Cd4ZnTe5 (R3m)

The starting structure is that of Hg4ZnTe5 (R3m), with Hg replaced by Cd.

Method
PBEsol: plane-wave DFT (VASP), gave the structure
HSE06: hybrid DFT (VASP), at the PBEsol geometry
PET-MAD-S 1.6: machine-learned potential, relaxed for itself

Computing times, on virtual CPUs of a shared server
Method | k-points | One run
PBEsol (VASP) | 7×7×2 | 5.8 min on 1 CPU
mBJ (VASP) | 7×7×2 | 4.7 min on 4 CPUs
HSE06 (VASP) | 4×4×1 | 5.4 min on 8 CPUs
PET-MAD-S 1.6 | n/a | under 1 s on 1 CPU
One run is the wall time to compute the 10-atom cell from scratch, at fixed geometry with those k-points, plus any analysis of its bands, orbitals and charges, which differs between methods.

Spin-orbit coupling is left out of the properties listed below, though the crystal holds Te.

Properties
Property | PBEsol | HSE06 | PET-MAD-S 1.6
Band gap (eV) | 0.63 | 1.56 | n/a
Formation energy (eV/atom) | −0.371 | n/a | −0.572
Volume per atom (Å³) | 32.94 | n/a | 33.82
Bulk modulus (GPa) | n/a | n/a | 39

In PBEsol the gap is direct; the valence edge is mainly Te p; the conduction edge is mainly Te s, Cd s and Zn s.

Experiment
The measured band gap is 1.572 eV at 300 K (quoted by Su, 2020; on samples of about this composition whose sites are disordered), while HSE06 gives 1.56 eV.

Stability
At 0 K, local-orbital PBEsol in the program CP2K finds no imaginary vibration at the zone centre.

Structure
The crystal is trigonal (R3m). Its primitive cell in JSON:
{"lattice_angstrom": [[2.2636, -3.9207, 0.0], [4.5272, 0.0, 0.0], [-2.2636, 1.3069, 18.5576]], "species": ["Zn", "Cd", "Cd", "Cd", "Cd", "Te", "Te", "Te", "Te", "Te"], "fractional": [[0.4003, 0.4003, 0.2009], [0.002, 0.002, 0.0059], [0.6005, 0.6005, 0.8015], [0.1991, 0.1991, 0.5972], [0.7975, 0.7975, 0.3926], [0.9516, 0.9516, 0.8549], [0.5502, 0.5502, 0.6505], [0.1487, 0.1487, 0.4462], [0.7471, 0.7471, 0.2412], [0.353, 0.353, 0.0591]]}